Crystal record: RhPtPd2Ga2 (Pmc21)

The starting structure is a calculated one from the Alexandria database (agm004737871).

Our DFT code relaxed the cell in r2SCAN, with our DFT code's soft PAW datasets, plane waves to 500 eV, Gaussian smearing of 0.1 eV. That geometry also served for the hybrid HSE06 (our DFT code). A copy was also relaxed with PBEsol (our DFT code) and the machine-learned potential PET-MAD-S 1.6.

Computing times, on virtual CPUs of a shared AMD EPYC server
Method | k-points | One run
r2SCAN (our DFT code) | 8×4×6 | 2.5 min on 1 CPU
r2SCAN (GPAW) | 8×4×6 | not given
PBEsol (our DFT code) | 8×4×6 | 87 s on 1 CPU
r2SCAN+SOC (our DFT code) | 8×4×6 | 92 s on 4 CPUs
HSE06 (our DFT code) | 8×4×6 | 85 s on 8 CPUs
PET-MAD-S 1.6 | n/a | under 1 s on 1 CPU
PBEsol+DMFT (w2dynamics) | 8×6×4 | not given
One run is the wall time to compute the 12-atom cell from scratch, at fixed geometry with those k-points, plus any analysis of its bands, orbitals and charges, which differs between methods. DMFT's k-points and times are for primitive cells, which can have fewer atoms, and one run covers its bands and all the iterations of its loop.

HSE06 tends to make a metal's bands too wide and its moments too large, so a GGA is often nearer to measurement. The density of states is a broadened average over interpolated bands, and can be 20% or more from the value at the Fermi level itself.

data_RhPtPd2Ga2
_symmetry_space_group_name_H-M 'Pmc21'
_symmetry_Int_Tables_number 26
_cell_length_a 4.072
_cell_length_b 7.728
_cell_length_c 5.511
_cell_angle_alpha 90
_cell_angle_beta 90
_cell_angle_gamma 90
loop_
_atom_site_label
_atom_site_fract_x
_atom_site_fract_y
_atom_site_fract_z
Ga1 0 0.3472 0.162
Ga2 0.5 0.1417 0.7645
Rh1 0 0.0366 0.0001
Pd1 0 0.6795 0.1321
Pd2 0.5 0.5398 0.4301
Pt1 0.5 0.1826 0.3021

Property | r2SCAN | HSE06 | PBEsol | PET-MAD-S 1.6
Formation energy (eV/atom) | −0.604 | n/a | −0.594 | −0.616
Volume per atom (Å³) | 14.45 | n/a | 14.21 | 14.43
Bulk modulus (GPa) | n/a | n/a | 202 | 170
Density of states within 0.4 eV of E_F (states/eV per atom) | 0.45 | 0.33 | 0.49 | n/a
Shear modulus (GPa) | n/a | n/a | 65 | 59
Debye temperature from elasticity (K) | n/a | n/a | 314 | 299
Highest phonon at Γ (cm⁻¹) | n/a | n/a | 242 | 236

It has no band gap in r2SCAN. It has none in HSE06 either. Dynamical mean-field theory (PBEsol+DMFT in w2dynamics; U = 5.1 eV and J = 0.7 eV on Pd d; U = 4.5 eV and J = 0.67 eV on Rh d) describes the paramagnet at 600 K. Such results depend on U and J. The paramagnet is a Fermi liquid. It has a mass enhancement of 1.1 and no large unscreened d moment.

At 0 K, PBEsol finds no imaginary vibration at the zone centre.